Crystal record: Sr3Mg2Eu2P6 (Pbam)

The starting structure is that of Sr5Sn2P6 (Pbam), with the Sr on one of its sites replaced by Eu, and Sn replaced by Mg.

VASP relaxed the atoms and the lattice in PBE+U, with PBE PAW potentials (Mg, P, Sr_sv, Eu), a 520 eV cutoff, Gaussian smearing of 0.1 eV, U = 6 eV on Eu f and 2×2×6 k-points along the computed cell's own vectors. The spins are collinear and spin–orbit coupling is left out, so no moment has an orbital part. An atom's moment is the part within a sphere round it, so the atoms' moments needn't add up to the cell's. In a test, a search of spin orders like the one below ended with antiparallel spins for three in four known antiferromagnets, and with parallel ones for seven in eight ferromagnets.

Computing times, on virtual CPUs of a shared Intel Xeon server
Method | k-points | Work | Runs | Total CPU time
PBE+U (VASP) | 2×2×6 | 1 cell of 26 atoms, relaxed | 5 | 53 h
A total includes any relaxation, mostly from another method's geometry, and further runs for band edges, spin states, other properties or references, whose cells and meshes can differ.

The PBE+U formation energy is against the pure elements, each relaxed by the same method, and has no fitted corrections. In a test on known compounds, such values lay typically 0.05 eV per atom from measured enthalpies, and over 0.18 in one case of ten. It doesn't show whether the crystal is stable against other compounds.

Net spin moment of the 26-atom cell: PBE+U gives 26.07 μB
Formation energy: PBE+U gives −0.900 eV/atom
Volume: PBE+U gives 26.16 Å³ per atom

In PBE+U the state given has parallel spins, and no gap or one of under 0.1 eV. Its spins started with sizes of 7 μB on Eu. The crystal was first relaxed from a start with parallel spins, and one other pattern of signs was then tried at that geometry. The first state is the one given. The other had antiparallel spins that cancel, and lay 10 meV per atom of Eu above it. An order that wasn't tried may lie lower. The relaxation kept the symmetry of the atoms and their starting spins. Any distortions of under 0.02 Å were then averaged out.

The crystal is orthorhombic, Pbam (No. 55), with a = 11.914 Å, b = 13.351 Å, c = 4.276 Å. These and the sites are of the conventional cell, and the computed one has 26 atoms.

Element | Site | Position | Spin moment in PBE+U (μB)
Mg | 4h | 0.2011, 0.1014, 1/2 | 0.00
P | 4g | 0.1560, 0.1914, 0 | −0.03
P | 4h | 0.4555, 0.0710, 1/2 | −0.09
P | 4h | 0.3411, 0.4109, 1/2 | −0.05
Sr | 4g | 0.4033, 0.2466, 0 | −0.01
Sr | 2a | 0, 0, 0 | −0.01
Eu | 4g | 0.1588, 0.4214, 0 | 6.62